Relaxed structures: WVO4

Films of WVO4 with (010) faces were cut to different thicknesses. Each has the bulk's composition, and bare surfaces. Indices refer to the conventional cell of the ordered crystal (Pbcn). The in-plane lattice was held at the bulk's, and all atoms relaxed.

WVO4 (Pbcn), spin-polarized, not the ground state, relaxed in PBEsol (doubtful):
{"group": "Pbcn", "cell": {"a": 4.593, "b": 11.042, "c": 4.85}, "sites": [["O", "8d", 0.2414, 0.193, 0.5652], ["O", "8d", 0.2427, 0.0635, 0.0835], ["V", "4c", 0, 0.0632, 0.75], ["W", "4c", 0, 0.3188, 0.75]]}

The (010) surface of WVO4 (Pbcn), 5.5 Å film, spin-polarized, not the ground state, relaxed in r2SCAN:
12
Lattice="4.8499 0 0 0 4.494 0 0 0 17.2635" pbc="T T F"
O 0.018 1.283 6.194
O 2.407 3.211 6.194
W 3.637 2.247 7.041
V 1.212 0 7.494
O 2.801 1.076 8.129
O 4.474 3.418 8.129
O 0.376 1.076 9.134
O 2.049 3.418 9.134
V 3.637 0 9.77
W 1.212 2.247 10.222
O 2.443 1.283 11.07
O 4.832 3.211 11.07

The (010) surface of WVO4 (Pbcn), 5.5 Å film, spin-polarized, not the ground state, relaxed in PBEsol:
12
Lattice="4.8499 0 0 0 4.5928 0 0 0 17.2635" pbc="T T F"
O 0.017 1.273 6.325
O 2.408 3.32 6.325
W 3.637 2.296 7.148
V 1.212 0 7.503
O 2.725 1.085 8.179
O 4.549 3.508 8.179
O 0.3 1.085 9.084
O 2.124 3.508 9.084
V 3.637 0 9.761
W 1.212 2.296 10.115
O 2.442 1.273 10.938
O 4.833 3.32 10.938

The (010) surface of WVO4 (Pbcn), 11.0 Å film, spin-polarized, not the ground state, relaxed in r2SCAN:
24
Lattice="4.8499 0 0 0 4.494 0 0 0 22.7853" pbc="T T F"
O 0.06 1.288 6.032
O 2.365 3.206 6.032
W 3.637 2.247 6.82
V 1.212 0 7.49
O 2.83 1.064 7.898
O 4.445 3.43 7.898
O 0.45 1.135 9.172
O 1.975 3.359 9.172
V 3.637 0 9.418
W 1.212 2.247 10.463
O 2.738 1.113 10.809
O 4.537 3.381 10.809
O 0.313 1.134 11.977
O 2.112 3.36 11.977
W 3.637 0 12.322
V 1.212 2.247 13.367
O 2.875 1.112 13.613
O 4.4 3.382 13.613
O 0.405 1.183 14.887
O 2.02 3.311 14.887
V 3.637 2.247 15.296
W 1.212 0 15.965
O 2.484 0.959 16.753
O 4.79 3.535 16.753

The (010) surface of WVO4 (Pbcn), 11.0 Å film, spin-polarized, not the ground state, relaxed in PBEsol (doubtful):
24
Lattice="4.8499 0 0 0 4.5928 0 0 0 22.7853" pbc="T T F"
O 0.061 1.326 6.325
O 2.364 3.267 6.325
W 3.637 2.296 7.108
V 1.212 0 7.834
O 2.777 1.063 8.097
O 4.498 3.53 8.097
O 0.353 1.08 9.294
O 2.072 3.513 9.294
V 3.637 0 9.619
W 1.212 2.296 10.673
O 2.778 1.195 10.782
O 4.496 3.398 10.782
O 0.353 1.101 12.003
O 2.072 3.492 12.003
W 3.637 0 12.112
V 1.212 2.296 13.166
O 2.778 1.216 13.491
O 4.497 3.376 13.491
O 0.352 1.234 14.688
O 2.073 3.359 14.688
V 3.637 2.296 14.952
W 1.212 0 15.677
O 2.485 0.97 16.46
O 4.789 3.622 16.46

The (010) surface of WVO4 (Pbcn), 16.6 Å film, spin-polarized, not the ground state, relaxed in r2SCAN:
36
Lattice="4.8499 0 0 0 4.494 0 0 0 28.307" pbc="T T F"
O 0.059 1.283 5.962
O 2.366 3.211 5.962
W 3.637 2.247 6.749
V 1.212 0 7.42
O 2.825 1.071 7.829
O 4.45 3.423 7.829
O 0.439 1.122 9.099
O 1.986 3.372 9.099
V 3.637 0 9.362
W 1.212 2.247 10.36
O 2.722 1.144 10.699
O 4.553 3.35 10.699
O 0.329 1.166 11.912
O 2.096 3.328 11.912
W 3.637 0 12.087
O 2.834 1.14 13.43
O 4.44 3.354 13.43
V 1.212 2.247 13.457
O 0.409 1.14 14.877
V 3.637 2.247 14.85
O 2.016 3.354 14.877
W 1.212 0 16.22
O 2.754 1.166 16.395
O 4.521 3.328 16.395
O 0.297 1.144 17.608
O 2.128 3.35 17.608
W 3.637 2.247 17.947
V 1.212 0 18.945
O 2.864 1.122 19.208
O 4.411 3.372 19.208
O 0.4 1.071 20.478
O 2.025 3.423 20.478
V 3.637 0 20.887
W 1.212 2.247 21.558
O 2.483 1.283 22.345
O 4.791 3.211 22.345

The (010) surface of WVO4 (Pbcn), 16.6 Å film, spin-polarized, not the ground state, relaxed in PBEsol:
36
Lattice="4.8499 0 0 0 4.5928 0 0 0 28.307" pbc="T T F"
O 0.079 1.31 6.299
O 2.346 3.283 6.299
W 3.637 2.296 7.045
V 1.212 0 7.771
O 2.787 1.065 8.052
O 4.488 3.528 8.052
O 0.394 1.111 9.277
O 2.031 3.481 9.277
V 3.637 0 9.556
W 1.212 2.296 10.58
O 2.729 1.156 10.782
O 4.545 3.437 10.782
O 0.345 1.2 12.015
O 2.079 3.393 12.015
W 3.637 0 12.105
O 2.823 1.19 13.453
V 1.212 2.296 13.5
O 4.451 3.403 13.453
V 3.637 2.296 14.807
O 0.398 1.19 14.854
O 2.027 3.403 14.854
W 1.212 0 16.202
O 2.77 1.2 16.292
O 4.504 3.393 16.292
O 0.304 1.156 17.525
O 2.12 3.437 17.525
W 3.637 2.296 17.728
V 1.212 0 18.751
O 2.819 1.111 19.03
O 4.456 3.481 19.03
O 0.362 1.065 20.255
O 2.063 3.528 20.255
V 3.637 0 20.536
W 1.212 2.296 21.262
O 2.504 1.31 22.008
O 4.771 3.283 22.008
